Relaxed structures: PdSb

In PdSb, every Pd atom was replaced by Ni or Pt. Each began in the structure of PdSb, and the atoms and the lattice relaxed within its symmetry.

NiSb (P63/mmc), held on the lattice of PdSb, spin-polarized, relaxed in PBEsol (VASP):
{"group": "P6_3/mmc", "cell": {"a": 4.084, "c": 5.576}, "sites": [["Ni", "2a", 0, 0, 0], ["Sb", "2c", "1/3", "2/3", 0.25]]}

NiSb (P63/mmc), held on the lattice of PdSb, spin-polarized, relaxed in PBE (Quantum ESPRESSO):
{"group": "P6_3/mmc", "cell": {"a": 4.14, "c": 5.697}, "sites": [["Ni", "2a", 0, 0, 0], ["Sb", "2c", "1/3", "2/3", 0.25]]}

NiSb (P63/mmc), held on the lattice of PdSb, spin-polarized, relaxed in r2SCAN (VASP):
{"group": "P6_3/mmc", "cell": {"a": 4.105, "c": 5.649}, "sites": [["Ni", "2a", 0, 0, 0], ["Sb", "2c", "1/3", "2/3", 0.25]]}
